Cubic MgNiCo4O8 from first principles

This crystal was modelled from MgNiCr4O8 (I-4m2; itself made from NiCr2O4 by substitution) by replacing Cr by Co.

VASP relaxed the cell in PBEsol, with PBE PAW potentials (O, Mg, Co, Ni), a 520 eV cutoff, Gaussian smearing of 0.1 eV. That geometry also served for SCAN (VASP) and BLYP (Quantum ESPRESSO). A copy was also relaxed with the machine-learned potential PET-OMat-S.

Computing times, on virtual CPUs of a shared server
Method | k-points | One run
PBEsol (VASP) | 8×8×8 | not given
BLYP (Quantum ESPRESSO) | 8×8×8 | 4.2 min on 8 CPUs
SCAN (VASP) | 8×8×8 | not given
PET-OMat-S | n/a | under 1 s on 1 CPU
One run is the wall time to compute the 14-atom cell from scratch, at fixed geometry with those k-points, plus any analysis of its bands, orbitals and charges, which differs between methods.

The density of states is a broadened average over interpolated bands, and can be 20% or more from the value at the Fermi level itself. PBEsol often misses the gap of magnetic compounds like this one. The spins were started parallel, and another order may lie lower.

The crystal is cubic, F-43m (No. 216), with a = 8.023 Å. Its sites are O 16e (0.112, 0.112, 0.388), 16e (0.140, 0.140, 0.860); Mg 4a (0, 0, 0); Co 16e (0.125, 0.125, 0.625); Ni 4c (1/4, 1/4, 1/4).

At 0 K, PET-OMat-S finds no imaginary vibration at the zone centre.

Property | Method and value
Formation energy (eV/atom) | PBEsol gives −1.348
Spin moment per atom (μB) | PBEsol gives 0.14, SCAN gives 0.14, BLYP gives 0.14
Volume per atom (Å³) | PBEsol gives 9.22, PET-OMat-S gives 9.62
Bulk modulus (GPa) | PET-OMat-S gives 192
Density of states within 0.4 eV of E_F (states/eV per atom) | PBEsol gives 0.46, SCAN gives 0.27, BLYP gives 0.38

It has no band gap in PBEsol, and the states at the Fermi level are mainly Ni d and Co d.